Relaxed structures: Ba2MnFeO6

A uniaxial stress strained Ba2MnFeO6 along [100]. Positive strain is tensile. The atoms and the rest of the lattice relaxed, so that the only stress is the imposed one.

Ba2MnFeO6 (P4/mmm), spin-polarized, relaxed in PBEsol (Quantum ESPRESSO):
{"group": "P4/mmm", "cell": {"a": 3.9, "c": 7.805}, "sites": [["Ba", "2g", 0, 0, 0.2496], ["Fe", "1d", 0.5, 0.5, 0.5], ["Mn", "1c", 0.5, 0.5, 0], ["O", "2e", 0, 0.5, 0.5], ["O", "2f", 0, 0.5, 0], ["O", "2h", 0.5, 0.5, 0.2512]]}

Ba2MnFeO6 (P4/mmm), -0.8% uniaxial strain along [100], spin-polarized, relaxed in PBEsol (Quantum ESPRESSO):
{"group": "Pmmm", "cell": {"a": 3.869, "b": 3.91, "c": 7.825}, "sites": [["Ba", "2q", 0, 0, 0.2495], ["Fe", "1h", 0.5, 0.5, 0.5], ["Mn", "1f", 0.5, 0.5, 0], ["O", "1b", 0.5, 0, 0], ["O", "1d", 0.5, 0, 0.5], ["O", "1e", 0, 0.5, 0], ["O", "1g", 0, 0.5, 0.5], ["O", "2t", 0.5, 0.5, 0.251]]}

Ba2MnFeO6 (P4/mmm), -1.6% uniaxial strain along [100], spin-polarized, relaxed in PBEsol (Quantum ESPRESSO):
{"group": "Pmmm", "cell": {"a": 3.838, "b": 3.919, "c": 7.848}, "sites": [["Ba", "2q", 0, 0, 0.2495], ["Fe", "1h", 0.5, 0.5, 0.5], ["Mn", "1f", 0.5, 0.5, 0], ["O", "1b", 0.5, 0, 0], ["O", "1d", 0.5, 0, 0.5], ["O", "1e", 0, 0.5, 0], ["O", "1g", 0, 0.5, 0.5], ["O", "2t", 0.5, 0.5, 0.2505]]}

Ba2MnFeO6 (P4/mmm), -2.4% uniaxial strain along [100], spin-polarized, relaxed in PBEsol (Quantum ESPRESSO):
{"group": "Pmmm", "cell": {"a": 3.806, "b": 3.928, "c": 7.874}, "sites": [["Ba", "2q", 0, 0, 0.2495], ["Fe", "1h", 0.5, 0.5, 0.5], ["Mn", "1f", 0.5, 0.5, 0], ["O", "1b", 0.5, 0, 0], ["O", "1d", 0.5, 0, 0.5], ["O", "1e", 0, 0.5, 0], ["O", "1g", 0, 0.5, 0.5], ["O", "2t", 0.5, 0.5, 0.2499]]}

Ba2MnFeO6 (P4/mmm), -2.4% uniaxial strain along [100], other dimensions held, spin-polarized, relaxed in PBEsol (Quantum ESPRESSO):
{"group": "Pmmm", "cell": {"a": 3.806, "b": 3.9, "c": 7.806}, "sites": [["Ba", "2q", 0, 0, 0.2496], ["Fe", "1h", 0.5, 0.5, 0.5], ["Mn", "1f", 0.5, 0.5, 0], ["O", "1b", 0.5, 0, 0], ["O", "1d", 0.5, 0, 0.5], ["O", "1e", 0, 0.5, 0], ["O", "1g", 0, 0.5, 0.5], ["O", "2t", 0.5, 0.5, 0.2505]]}
